Relaxed structures: Mg2Cl3Br

In Mg2Cl3Br, every Mg atom was replaced by Ca or Zn. Each began in the structure of Mg2Cl3Br, and the atoms and the lattice relaxed within its symmetry.

Zn2Cl3Br (P3m1), relaxed in PBE+D3(BJ) (VASP):
{"group": "P3m1", "cell": {"a": 3.606, "c": 11.798}, "sites": [["Br", "1a", 0, 0, 0.6215], ["Cl", "1a", 0, 0, 0.1181], ["Cl", "1c", "2/3", "1/3", 0.3762], ["Cl", "1c", "2/3", "1/3", 0.889], ["Zn", "1b", "1/3", "2/3", 0.0039], ["Zn", "1b", "1/3", "2/3", 0.4914]]}
